Computed properties of UPt (Pm-3m)

This crystal was modelled from UPt (Cmcm) by relaxing it anew from the CsCl type structure.

Our DFT code relaxed the cell in PBEsol, with our DFT code's soft PAW datasets, plane waves to 420 eV, Gaussian smearing of 0.1 eV. That geometry also served for the hybrid HSE06 (our DFT code).

Computing times, on virtual CPUs of a shared AMD EPYC server
Method | k-points | One run
PBEsol (our DFT code) | 12×12×12 | 22 s on 1 CPU
mBEEF (VASP) | 12×12×12 | not given
r2SCAN (our DFT code) | 12×12×12 | 25 s on 1 CPU
HSE06 (our DFT code) | 10×10×10 | 43 s on 16 CPUs
HISS (our DFT code) | 10×10×10 | 78 s on 16 CPUs
One run is the wall time to compute the 2-atom cell from scratch, at fixed geometry with those k-points, plus any analysis of its bands, orbitals and charges, which differs between methods.

A machine-learned potential finds that this structure, once disturbed, distorts and gains at least 202 meV per atom. In compounds of U, Np and Pu the orbital moment opposes the spin and is usually the larger, so a spin moment doesn't compare with a measured moment. Several 5f metals to which DFT gives moments, such as δ-Pu and UAl2, really have no magnetic order. Spin-orbit coupling is strong in a 5f shell, and a method leaves it out unless its name or settings say otherwise. Spin-orbit coupling splits 5f bands by about 1 eV, so the gaps, masses and densities of states of a method without it are rough. PBEsol: Without a Hubbard U, the 5f levels lie too near the Fermi level, and PBEsol's volumes for magnetic 5f compounds are typically 4 to 5% below the measured ones. HSE06: A partly filled 5f shell can settle in one of several states, which need not be the lowest, nor the same in every cell. HSE06 tends to make a metal's bands too wide and its moments too large, so a GGA is often nearer to measurement. The density of states is a broadened average over interpolated bands, and can be 20% or more from the value at the Fermi level itself. Bulk UPt (CsCl type) was computed with parallel spins. At its relaxed geometry under PBEsol, the lower of two antiparallel starts ends about 60 meV per magnetic atom higher, and no other order was tried. A review of the runs doubts the formation energy from HSE06 (our DFT code) and HISS (our DFT code), as the result may owe much to the strain of another method's geometry.

The crystal is cubic (Pm-3m). Its primitive cell in POSCAR format:
UPt
1.0
3.4291 0 0
0 3.4291 0
0 0 3.4291
U Pt
1 1
Direct
0 0 0
0.5 0.5 0.5

At 0 K, PBEsol finds it unstable against strain. In PBEsol another structure, of space group Cmcm, lies 109 meV/atom lower.

Property | Method and value
Formation energy (eV/atom) | PBEsol gives −0.269
Spin moment per atom (μB) | PBEsol gives 1.15, HSE06 gives 1.52
Volume per atom (Å³) | PBEsol gives 20.16
Density of states at E_F (states/eV per atom) | PBEsol gives 2.64, HSE06 gives 0.98

It has no band gap in PBEsol, and the states at the Fermi level are mainly U f. It has none in HSE06 or HISS either. The machine-learned potential SevenNet-0 disagrees on the formation energy, giving −0.560 eV/atom.